Crystal record: Y4Pt6ZnPdCd4 (Cm)

Y4Pt6ZnPdCd4 was derived from Y2Pt3PdGa2 (P3m1) by replacing Ga by Cd, then replacing 50% of the Pd by Zn in an ordered pattern.

Our DFT code relaxed the cell in r2SCAN, with our DFT code's soft PAW datasets, plane waves to 500 eV, Gaussian smearing of 0.1 eV. A copy was also relaxed with PBEsol (our DFT code) and the machine-learned potential PET-MAD-S 1.6.

Computing times, on virtual CPUs of a shared AMD EPYC server
Method | k-points | One run
r2SCAN (our DFT code) | 7×7×7 | 3 min on 6 CPUs
r2SCAN (VASP) | 7×7×7 | not given
PBEsol (our DFT code) | 7×7×7 | 4.2 min on 2 CPUs
HSE06 (our DFT code) | 7×7×7 | 3.7 min on 16 CPUs
PET-MAD-S 1.6 | n/a | under 1 s on 1 CPU
One run is the wall time to compute the 16-atom cell from scratch, at fixed geometry with those k-points, plus any analysis of its bands, orbitals and charges, which differs between methods.

The density of states is a broadened average over interpolated bands, and can be 20% or more from the value at the Fermi level itself.

data_Y4Pt6ZnPdCd4
_symmetry_space_group_name_H-M 'Cm'
_symmetry_Int_Tables_number 8
_cell_length_a 19.284
_cell_length_b 4.584
_cell_length_c 7.972
_cell_angle_alpha 90
_cell_angle_beta 114.35
_cell_angle_gamma 90
loop_
_atom_site_label
_atom_site_fract_x
_atom_site_fract_y
_atom_site_fract_z
Cd1 0.6269 0 0.2898
Cd2 0.1231 0 0.793
Cd3 0.8756 0 0.5446
Cd4 0.3785 0 0.0431
Y1 0.002 0 0.0042
Y2 0.502 0 0.501
Y3 0.2464 0 0.591
Y4 0.7448 0 0.0651
Zn1 0.3306 0 0.3319
Pd1 0.833 0 0.8333
Pt1 0.1838 0 0.1838
Pt2 0.6698 0 0.6677
Pt3 0.0767 0 0.4085
Pt4 0.5763 0 0.9117
Pt5 0.4156 0 0.7427
Pt6 0.9124 0 0.2526

Method | Formation energy (eV/atom) | Volume per atom (Å³) | Bulk modulus (GPa) | Density of states within 0.4 eV of E_F (states/eV per atom)
r2SCAN | −0.895 | 20.07 | n/a | 0.41
PBEsol | −0.795 | 19.55 | n/a | 0.44
PET-MAD-S 1.6 | −0.887 | 20.06 | 105 | n/a

It has no band gap in r2SCAN. It has none in HSE06 either.

At 0 K, PET-MAD-S 1.6 finds no imaginary vibration in a supercell of 64 atoms.